Crystal record: Sc6As2SeS (Pm)

Sc6As2SeS was derived from Sc3AsSe (P21/m) by replacing 50% of the Se by S in an ordered pattern.

How was it computed?
The geometry is from r2SCAN (our DFT code, 500 eV cutoff) under symmetry constraints. Single-point runs followed with the hybrid HSE06 (our DFT code). Values from PBEsol (Quantum ESPRESSO) and the machine-learned potential PET-MAD-S 1.6 follow a separate relaxation.

Computing times, on virtual CPUs of a shared AMD EPYC server
Method | k-points | One run
r2SCAN (our DFT code) | 4×8×4 | 1.7 min on 1 CPU
r2SCAN (VASP) | 4×8×4 | not given
PBEsol (Quantum ESPRESSO) | 4×8×4 | not given
r2SCAN+rVV10 (VASP) | 4×8×4 | not given
HSE06 (our DFT code) | 4×8×4 | 2.3 min on 4 CPUs
HISS (our DFT code) | 4×8×4 | 1.9 min on 4 CPUs
PET-MAD-S 1.6 | n/a | under 1 s on 1 CPU
One run is the wall time to compute the 10-atom cell from scratch, at fixed geometry with those k-points, plus any analysis of its bands, orbitals and charges, which differs between methods.

The formation energy's elemental references include the S8 molecule. HSE06 tends to make a metal's bands too wide and its moments too large, so a GGA is often nearer to measurement. The density of states is a broadened average over interpolated bands, and can be 20% or more from the value at the Fermi level itself.

Where are the atoms?
The crystal is monoclinic (Pm). Its primitive cell in fractional coordinates:
a, b, c = 7.453, 3.721, 7.653 Å; α, β, γ = 90°, 96.08°, 90°
Sc 0.1079 0.75 0.3734
Sc 0.8818 0.25 0.6282
Sc 0.6154 0.75 0.3417
Sc 0.4029 0.25 0.6721
Sc 0.8289 0.75 0.9798
Sc 0.1585 0.25 0.0118
As 0.1416 0.75 0.7431
As 0.8595 0.25 0.2525
S 0.6465 0.75 0.6754
Se 0.357 0.25 0.322

What is known of its stability?
At 0 K, PET-MAD-S 1.6 finds no imaginary vibration in a supercell of 20 atoms. Its r2SCAN energy of mixing from Sc3AsSe and Sc3AsS in the P21/m structure is +5 meV/atom.

What does the calculation predict?
Property | Method and value
Formation energy (eV/atom) | r2SCAN gives −1.429, PBEsol gives −1.324, PET-MAD-S 1.6 gives −1.400
Volume per atom (Å³) | r2SCAN gives 21.10, PBEsol gives 20.35, PET-MAD-S 1.6 gives 21.08
Bulk modulus (GPa) | PET-MAD-S 1.6 gives 75
Density of states within 0.4 eV of E_F (states/eV per atom) | r2SCAN gives 0.62, HSE06 gives 0.44, PBEsol gives 0.72

It has no band gap in r2SCAN, and the states at the Fermi level are mainly Sc d. It has none in HSE06 or HISS either.